Crystal record: RuAu7 (Fm-3m)

RuAu7 was built from RuIr7 (Fm-3m) by replacing Ir by Au.

VASP relaxed the cell in r2SCAN, with PBE PAW potentials (Ru_pv, Au), a 500 eV cutoff, Gaussian smearing of 0.1 eV. That geometry also served for the hybrid HSEsol (VASP). A copy was also relaxed with PBEsol (VASP) and the machine-learned potential PET-OMat-S.

Computing times, on virtual CPUs of a shared Intel Xeon server
Method | k-points | One run
r2SCAN (VASP) | 8×8×8 | not given
r2SCAN (GPAW) | 8×8×8 | 2.3 min on 4 CPUs
PBEsol (VASP) | 8×8×8 | not given
rSCAN (GPAW) | 8×8×8 | 2.1 min on 4 CPUs
HSEsol (VASP) | 6×6×6 | not given
PET-OMat-S | n/a | under 1 s on 1 CPU
One run is the wall time to compute the 8-atom cell from scratch, at fixed geometry with those k-points, plus any analysis of its bands, orbitals and charges, which differs between methods. HSEsol (VASP) takes its exact exchange from every second k-point along each axis.

HSEsol tends to make a metal's bands too wide and its moments too large, so a GGA is often nearer to measurement. HSEsol is HSE06's screened hybrid on PBEsol in place of PBE. The density of states is a broadened average over interpolated bands, and can be 20% or more from the value at the Fermi level itself.

data_RuAu7
_symmetry_space_group_name_H-M 'Fm-3m'
_symmetry_Int_Tables_number 225
_cell_length_a 8.168
_cell_length_b 8.168
_cell_length_c 8.168
_cell_angle_alpha 90
_cell_angle_beta 90
_cell_angle_gamma 90
loop_
_atom_site_label
_atom_site_fract_x
_atom_site_fract_y
_atom_site_fract_z
Ru1 0 0 0
Au1 0 0 0.5
Au2 0 0.25 0.25

At 0 K, PET-OMat-S finds no imaginary vibration in a supercell of 64 atoms. In r2SCAN it is unstable against its elements.

Method | Formation energy (eV/atom) | Volume per atom (Å³) | Bulk modulus (GPa) | Density of states at E_F (states/eV per atom)
r2SCAN | 0.234 | 17.03 | n/a | 0.87
HSEsol | n/a | n/a | n/a | 0.51
PBEsol | 0.219 | 16.50 | n/a | 0.86
PET-OMat-S | 0.199 | 17.41 | 149 | n/a

It has no band gap in r2SCAN, and the states at the Fermi level are mainly Ru d and Au d. It has none in HSEsol either. The hybrid HSE06 in the program VASP has no result, as it failed a test of convergence.